Orthorhombic AlIn3SbTe3 from first principles

AlIn3SbTe3 was derived from In4SbTe3 (I4/mmm) by replacing 25% of the In by Al in an ordered pattern.

How was it computed?
The geometry is from r2SCAN (VASP, 450 eV cutoff) under symmetry constraints. Values from PBEsol (VASP) and the machine-learned potential PET-MAD-S 1.6 follow a separate relaxation.

Computing times, on virtual CPUs of a shared AMD EPYC server
Method | k-points | One run
r2SCAN (VASP) | 8×8×8 | not given
r2SCAN (GPAW) | 8×8×8 | 11 min on 8 CPUs
PBEsol (VASP) | 8×8×8 | not given
PET-MAD-S 1.6 | n/a | under 1 s on 1 CPU
One run is the wall time to compute the 8-atom cell from scratch, at fixed geometry with those k-points, plus any analysis of its bands, orbitals and charges, which differs between methods.

A machine-learned potential finds that this structure, once disturbed, distorts and gains at least 22 meV per atom. The density of states is a broadened average over interpolated bands, and can be 20% or more from the value at the Fermi level itself.

Where are the atoms?
The crystal is orthorhombic (Immm). Its primitive cell in extended XYZ format, in Å:
8
Lattice="-3.0454 3.0807 6.0636 3.0454 -3.0807 6.0636 3.0454 3.0807 -6.0636" pbc="T T T"
Al 0 3.081 0
In 3.045 0 0
In 0 0 2.981
In 0 0 9.146
Sb 0 0 0
Te 0 0 6.064
Te 0 3.081 2.866
Te 3.045 0 3.197

What does the calculation predict?
Property | r2SCAN | PBEsol | PET-MAD-S 1.6
Formation energy (eV/atom) | −0.278 | −0.206 | −0.294
Volume per atom (Å³) | 28.44 | 27.58 | 28.21
Bulk modulus (GPa) | n/a | n/a | 47
Density of states within 0.4 eV of E_F (states/eV per atom) | 0.33 | 0.34 | n/a

It has no band gap in r2SCAN.

What is known of its stability?
At 0 K, PET-MAD-S 1.6 finds no imaginary vibration in a supercell of 64 atoms.